RbInS2 (R-3m)

RbInS2 was built from NaInS2 (R-3m) by replacing Na by Rb.

Method
The geometry is from r2SCAN (VASP, 450 eV cutoff) under symmetry constraints. Single-point runs followed with the hybrid HSE06 (VASP).

Computing times, on virtual CPUs of a shared Intel Xeon server
Method | k-points | One run
r2SCAN (VASP) | 9×9×9 | 2.6 min on 1 CPU
LAK (VASP) | 9×9×9 | 3.2 min on 2 CPUs
mTASK (VASP) | 9×9×9 | 9.5 min on 1 CPU
HSE06 (VASP) | 4×4×4 | 4 min on 2 CPUs
RPA@r2SCAN (VASP) | n/a | 1.7 h on 8 CPUs
One run is the wall time to compute the 4-atom cell from scratch, at fixed geometry with those k-points, plus any analysis of its bands, orbitals and charges, which differs between methods. Semilocal runs correct the energies, forces and stresses of HSE06 (VASP) for a coarse k-mesh, and a single run's time leaves them out. The RPA's time for a cell covers about twenty starts of its program, on the primitive cell and several k-meshes, which count as one run.

The formation energy's elemental references include the S8 molecule. A mobility here is the drift mobility that phonons alone allow, with no impurities, defects or alloy disorder; a Hall mobility can be 0.6 to 2 times that. It is from the Boltzmann equation at the r2SCAN geometry, with bands fitted to a separate HSE06 run and spin–orbit coupling added. The phonons and couplings are PBEsol's, as the program for them takes no meta-GGA. The phonons are adjusted to match the speeds of sound and zone-centre vibrations of r2SCAN (VASP), and PBEsol's permittivity is lowered by a rule tuned to measured ones. In tests with r2SCAN the mobility was 0.7 to 1.2 times the highest measured one for the purest crystals (Si, Ge, GaAs and InP). Across 33 crystals this ratio was typically 1.3, as it was with PBEsol, and between 0.8 and 5 in four cases out of five. A change of under about 10% can be numerical. The HSE06 k-mesh is coarse, which can put its gap about 0.05 eV off.

Properties
Band gap (eV): r2SCAN gives 2.37, HSE06 gives 2.82
Formation energy (eV/atom): r2SCAN gives −1.099
Volume per atom (Å³): r2SCAN gives 25.42
Electron mobility at 300 K (mean over directions), in cm²/(V s): r2SCAN gives 167

In r2SCAN the gap is indirect; the valence edge is mainly S p; the conduction edge is mainly In s and S s.

Experiment
A sample of this composition has been made, with a cell that fits C2/c (Huang et al., 2005).

Stability
At 0 K, r2SCAN finds no imaginary vibration at the zone centre. The RPA's numerical error is about 5 meV per atom in a crystal with a clear gap and 15 in one without, or at times three times that, so it doesn't resolve smaller differences. In RPA@r2SCAN (VASP), at the r2SCAN geometry, this crystal's formation energy from the elements is −1.176 eV/atom.

Structure
The crystal is trigonal (R-3m). Its primitive cell in JSON:
{"lattice_angstrom": [[1.9644, 3.4024, 0.0], [-1.9644, 3.4024, 0.0], [0.0, -2.2683, 7.6068]], "species": ["Rb", "S", "S", "In"], "fractional": [[0.0, 0.0, 0.0], [0.2287, 0.2287, 0.6861], [0.7713, 0.7713, 0.3139], [0.5, 0.5, 0.5]]}